Tetragonal TiBi4 from first principles

The starting structure is a calculated one, made by putting other elements into a structure from the Materials Project or the Crystallography Open Database and relaxing it with the learned potential PET-OMat.

How was it computed?
The geometry is from PBEsol (our DFT code, 420 eV cutoff) under symmetry constraints. Single-point runs followed with the hybrid HSE06 (our DFT code). Values from the machine-learned potential PET-OMat-S follow a separate relaxation.

Computing times, on virtual CPUs of a shared AMD EPYC server
Method | k-points | One run
PBEsol (our DFT code) | 4×4×5 | 31 s on 1 CPU
r2SCAN (VASP) | 4×4×5 | not given
HSE06 (our DFT code) | 4×4×5 | 78 s on 4 CPUs
PET-OMat-S | n/a | under 1 s on 1 CPU
One run is the wall time to compute the 10-atom cell from scratch, at fixed geometry with those k-points, plus any analysis of its bands, orbitals and charges, which differs between methods.

PBEsol: This metal's shear constants change too much with the k-mesh or smearing to give. HSE06 tends to make a metal's bands too wide and its moments too large, so a GGA is often nearer to measurement. The density of states is a broadened average over interpolated bands, and can be 20% or more from the value at the Fermi level itself.

What does the calculation predict?
Property | Method and value
Formation energy (eV/atom) | PBEsol gives −0.092, PET-OMat-S gives −0.032
Volume per atom (Å³) | PBEsol gives 28.14, PET-OMat-S gives 30.85
Bulk modulus (GPa) | PBEsol gives 36, PET-OMat-S gives 31
Density of states at E_F (states/eV per atom) | PBEsol gives 0.73, HSE06 gives 0.46

It has no band gap in PBEsol, and the states at the Fermi level are mainly Bi p and Ti d. It has none in HSE06 either. With 6×6×7 k-points in place of 4×4×5, PBEsol gives a density of states at E_F of 0.81 states/eV per atom.

What is known of its stability?
At 0 K, PBEsol finds no imaginary vibration at the zone centre.

Where are the atoms?
The crystal is tetragonal (P4/mcc). Its primitive cell in fractional coordinates:
a, b, c = 6.959, 6.959, 5.811 Å; α, β, γ = 90°, 90°, 90°
Ti 0 0 0.25
Ti 0 0 0.75
Bi 0.1628 0.33 0
Bi 0.8372 0.67 0
Bi 0.67 0.1628 0
Bi 0.33 0.8372 0
Bi 0.1628 0.67 0.5
Bi 0.8372 0.33 0.5
Bi 0.67 0.8372 0.5
Bi 0.33 0.1628 0.5